Relaxed structures: V5Mo4Rh

Films of V5Mo4Rh with (101) faces were cut to different thicknesses. Each has the bulk's composition, and bare surfaces. Indices refer to the conventional cell of the ordered crystal (P4/mmm). On the cubic axes of the simpler crystal in which Mo and Rh aren't told apart, (101) is of the type {510}. The in-plane lattice was held at the bulk's, and all atoms relaxed.

V5Mo4Rh (P4/mmm), relaxed in r2SCAN+SOC:
{"group": "P4/mmm", "cell": {"a": 3.054, "c": 15.205}, "sites": [["Mo", "2h", 0.5, 0.5, 0.1003], ["Mo", "2h", 0.5, 0.5, 0.3026], ["Rh", "1d", 0.5, 0.5, 0.5], ["V", "1a", 0, 0, 0], ["V", "2g", 0, 0, 0.2017], ["V", "2g", 0, 0, 0.3979]]}

The (101) surface of V5Mo4Rh (P4/mmm), 5.9 Å film, relaxed in r2SCAN:
20
Lattice="15.5043 0 0 0 3.0539 0 0 0 18.3513" pbc="T T F"
V 8.849 0 6.701
Mo 1.226 1.527 6.732
V 11.978 0 7.151
Mo 4.194 1.527 7.331
V 15.048 0 7.685
Rh 7.206 1.527 7.763
Mo 10.15 1.527 8.098
V 2.384 0 8.359
Mo 13.126 1.527 8.744
V 5.322 0 8.777
V 8.379 0 9.574
Mo 0.576 1.527 9.608
V 11.317 0 9.992
Mo 3.551 1.527 10.254
Rh 6.495 1.527 10.588
V 14.158 0 10.667
Mo 9.508 1.527 11.021
V 1.724 0 11.201
Mo 12.475 1.527 11.619
V 4.852 0 11.65

The (101) surface of V5Mo4Rh (P4/mmm), 5.9 Å film, relaxed in PBEsol:
20
Lattice="15.4047 0 0 0 3.0328 0 0 0 18.3513" pbc="T T F"
V 8.817 0 6.703
Mo 1.24 1.516 6.753
V 11.927 0 7.159
Mo 4.202 1.516 7.348
V 14.963 0 7.692
Rh 7.146 1.516 7.749
Mo 10.084 1.516 8.109
V 2.377 0 8.375
V 5.3 0 8.809
Mo 13.045 1.516 8.751
V 8.313 0 9.542
Mo 0.568 1.516 9.6
V 11.236 0 9.976
Mo 3.529 1.516 10.243
Rh 6.468 1.516 10.602
V 14.055 0 10.659
Mo 9.412 1.516 11.004
V 1.686 0 11.193
V 4.796 0 11.648
Mo 12.374 1.516 11.599

The (101) surface of V5Mo4Rh (P4/mmm), 5.9 Å film, relaxed in r2SCAN+SOC:
20
Lattice="15.509 0 0 0 3.0536 0 0 0 18.3513" pbc="T T F"
V 8.851 0 6.7
Mo 1.227 1.527 6.733
V 11.982 0 7.15
Mo 4.198 1.527 7.331
V 15.053 0 7.685
Rh 7.208 1.527 7.761
Mo 10.152 1.527 8.099
V 2.386 0 8.36
Mo 13.13 1.527 8.743
V 5.325 0 8.78
V 8.381 0 9.571
Mo 0.576 1.527 9.608
V 11.32 0 9.991
Mo 3.553 1.527 10.253
Rh 6.498 1.527 10.59
V 14.161 0 10.666
Mo 9.508 1.527 11.02
V 1.724 0 11.201
Mo 12.478 1.527 11.619
V 4.854 0 11.651

The (101) surface of V5Mo4Rh (P4/mmm), 8.9 Å film, relaxed in r2SCAN:
30
Lattice="15.5043 0 0 0 3.0539 0 0 0 21.3248" pbc="T T F"
V 8.913 0 6.684
Mo 1.334 1.527 6.717
V 12.042 0 7.2
Mo 4.422 1.527 7.257
V 15.125 0 7.659
Rh 7.245 1.527 7.705
Mo 10.175 1.527 8.16
V 2.451 0 8.354
V 5.298 0 8.827
Mo 13.176 1.527 8.76
V 8.326 0 9.47
Mo 0.621 1.527 9.54
V 11.325 0 10.002
Mo 3.601 1.527 10.172
V 14.302 0 10.662
Rh 6.55 1.527 10.662
Mo 9.499 1.527 11.153
V 1.776 0 11.323
Mo 12.48 1.527 11.785
V 4.774 0 11.855
V 7.803 0 12.498
Mo 15.429 1.527 12.565
V 10.65 0 12.971
Mo 2.925 1.527 13.164
Rh 5.856 1.527 13.62
V 13.48 0 13.666
V 1.058 0 14.125
Mo 8.678 1.527 14.068
V 4.187 0 14.641
Mo 11.766 1.527 14.608

The (101) surface of V5Mo4Rh (P4/mmm), 8.9 Å film, relaxed in PBEsol:
30
Lattice="15.4047 0 0 0 3.0328 0 0 0 21.3248" pbc="T T F"
V 8.862 0 6.708
Mo 1.319 1.516 6.734
V 11.959 0 7.218
Mo 4.363 1.516 7.274
V 15.024 0 7.677
Rh 7.178 1.516 7.721
Mo 10.109 1.516 8.185
V 2.435 0 8.382
V 5.267 0 8.837
Mo 13.093 1.516 8.777
V 8.274 0 9.468
Mo 0.616 1.516 9.542
V 11.252 0 10
Mo 3.582 1.516 10.169
V 14.21 0 10.662
Rh 6.508 1.516 10.662
Mo 9.434 1.516 11.156
V 1.764 0 11.325
Mo 12.401 1.516 11.783
V 4.743 0 11.856
V 7.75 0 12.488
Mo 15.328 1.516 12.548
V 10.582 0 12.943
Mo 2.907 1.516 13.14
V 13.397 0 13.648
Rh 5.838 1.516 13.603
V 1.057 0 14.106
Mo 8.653 1.516 14.05
V 4.154 0 14.617
Mo 11.697 1.516 14.591

The (101) surface of V5Mo4Rh (P4/mmm), 8.9 Å film, relaxed in r2SCAN+SOC:
30
Lattice="15.509 0 0 0 3.0536 0 0 0 21.3248" pbc="T T F"
V 8.914 0 6.684
Mo 1.331 1.527 6.714
V 12.044 0 7.199
Mo 4.418 1.527 7.256
V 15.13 0 7.659
Rh 7.246 1.527 7.706
Mo 10.178 1.527 8.161
V 2.451 0 8.355
V 5.3 0 8.825
Mo 13.179 1.527 8.759
V 8.329 0 9.47
Mo 0.621 1.527 9.54
V 11.328 0 10.001
Mo 3.602 1.527 10.17
V 14.307 0 10.662
Rh 6.552 1.527 10.662
Mo 9.502 1.527 11.154
V 1.777 0 11.323
Mo 12.484 1.527 11.785
V 4.776 0 11.855
V 7.804 0 12.499
Mo 15.434 1.527 12.565
V 10.653 0 12.97
Mo 2.927 1.527 13.163
Rh 5.858 1.527 13.618
V 13.484 0 13.666
V 1.061 0 14.125
Mo 8.687 1.527 14.068
V 4.191 0 14.641
Mo 11.773 1.527 14.611

The (101) surface of V5Mo4Rh (P4/mmm), 11.9 Å film, relaxed in r2SCAN+SOC:
40
Lattice="15.509 0 0 0 3.0536 0 0 0 24.2982" pbc="T T F"
V 8.925 0 6.698
Mo 1.301 1.527 6.654
V 12.036 0 7.212
Mo 4.407 1.527 7.23
V 15.137 0 7.607
Rh 7.256 1.527 7.725
Mo 10.179 1.527 8.194
V 2.461 0 8.329
V 5.319 0 8.788
Mo 13.185 1.527 8.751
V 8.322 0 9.472
Mo 0.635 1.527 9.487
V 11.332 0 10.026
Mo 3.605 1.527 10.12
V 14.326 0 10.651
Rh 6.549 1.527 10.698
Mo 9.513 1.527 11.195
V 1.791 0 11.326
V 4.71 0 11.849
Mo 12.526 1.527 11.796
V 7.793 0 12.449
Mo 15.486 1.527 12.502
V 10.713 0 12.973
Mo 2.99 1.527 13.103
V 13.686 0 13.647
Rh 5.955 1.527 13.6
Mo 8.898 1.527 14.178
V 1.171 0 14.272
V 4.181 0 14.826
Mo 11.868 1.527 14.811
V 7.185 0 15.51
Mo 14.828 1.527 15.547
V 10.042 0 15.969
Mo 2.325 1.527 16.104
Rh 5.247 1.527 16.573
V 12.876 0 16.691
V 0.467 0 17.087
Mo 8.096 1.527 17.068
V 3.578 0 17.6
Mo 11.203 1.527 17.644
